Tetragonal ScAu2O4 from first principles

ScAu2O4 was derived from ScCu2O4 (I41/a) by replacing Cu by Au.

How was it computed?
Structure relaxed by r2SCAN in the program VASP. Relaxed separately: the machine-learned potential MACE-MPA-0.

Computing times, on virtual CPUs of a shared Intel Xeon server
Method | k-points | One run
r2SCAN (VASP) | 9×9×9 | not given
r2SCAN (GPAW) | 9×9×9 | 35 min on 8 CPUs
v2-sregTM (VASP) | 9×9×9 | not given
HSE06 (VASP) | 5×5×5 | not given
MACE-MPA-0 | n/a | 1 s on 1 CPU
One run is the wall time to compute the 14-atom cell from scratch, at fixed geometry with those k-points, plus any analysis of its bands, orbitals and charges, which differs between methods.

A machine-learned potential finds that this structure, once disturbed, distorts and gains at least 41 meV per atom. The density of states is a broadened average over interpolated bands, and can be 20% or more from the value at the Fermi level itself. A review of the runs doubts the density of states, as a missing or small moment may come from starting with too little spin, or none.

What does the calculation predict?
Method | Formation energy (eV/atom) | Volume per atom (Å³) | Bulk modulus (GPa) | Density of states within 0.4 eV of E_F (states/eV per atom)
r2SCAN | −1.365 | 11.89 | n/a | 0.52
MACE-MPA-0 | −1.356 | 12.17 | 135 | n/a

It has no band gap in r2SCAN, and the states at the Fermi level are mainly Au d and O p.

What is known of its stability?
At 0 K, MACE-MPA-0 finds no imaginary vibration at the zone centre.

Where are the atoms?
The crystal is tetragonal (I41/a). Its primitive cell in extended XYZ format, in Å:
14
Lattice="-2.9099 2.9099 4.9156 2.9099 -2.9099 4.9156 2.9099 2.9099 -4.9156" pbc="T T T"
O 1.001 1.921 -0.56
O 1.909 3.899 -1.898
O 0.989 1.001 6.814
O -0.989 1.909 5.475
O 1.909 0.989 4.356
O 1.001 -0.989 3.017
O 1.921 1.909 1.898
O 3.899 1.001 0.56
Sc 2.91 0 2.458
Sc 0 0 4.916
Au 0 1.455 1.229
Au -1.455 2.91 3.687
Au 0 4.365 1.229
Au 1.455 2.91 3.687